Relaxed structures: RhCo4

Films of RhCo4 were cut with (0001) or (10-11) faces. Each has the bulk's composition, and bare surfaces. Indices refer to the conventional cell of the ordered crystal (R-3m). On the cubic axes of the simpler crystal in which Co and Rh aren't told apart, (0001) is of the type {111} and (10-11) is of the type {733}. The in-plane lattice was held at the bulk's, and all atoms relaxed.

The (0001) surface of RhCo4 (R-3m), 10.1 Å film, spin-polarized, relaxed in PBEsol:
5
Lattice="2.5327 0 0 -1.2664 2.1934 0 0 0 21.1568" pbc="T T F"
Co 0 0 6.546
Co 1.266 0.731 8.426
Rh 0 1.462 10.578
Co 0 0 12.731
Co 1.266 0.731 14.611

The (10-11) surface of RhCo4 (R-3m), 8.8 Å film, spin-polarized, relaxed in PBEsol:
20
Lattice="10.2424 0 0 -0.3131 2.5133 0 0 0 21.3285" pbc="T T F"
Co 7.682 2.233 6.725
Co 3.943 0.491 7.209
Rh 9.933 1.238 7.269
Co 5.679 1.984 7.897
Co 1.879 0.234 8.265
Co 7.748 0.965 8.719
Co 3.592 1.724 9.205
Rh 9.631 2.476 9.55
Co 5.683 0.708 9.994
Co 1.585 1.474 10.433
Co 7.405 2.199 10.895
Co 3.62 0.451 11.334
Rh 9.602 1.196 11.779
Co 5.398 1.949 12.124
Co 1.556 0.194 12.609
Co 7.424 0.925 13.063
Co 3.311 1.689 13.431
Co 5.361 0.668 14.119
Rh 9.3 2.435 14.059
Co 1.308 1.439 14.603
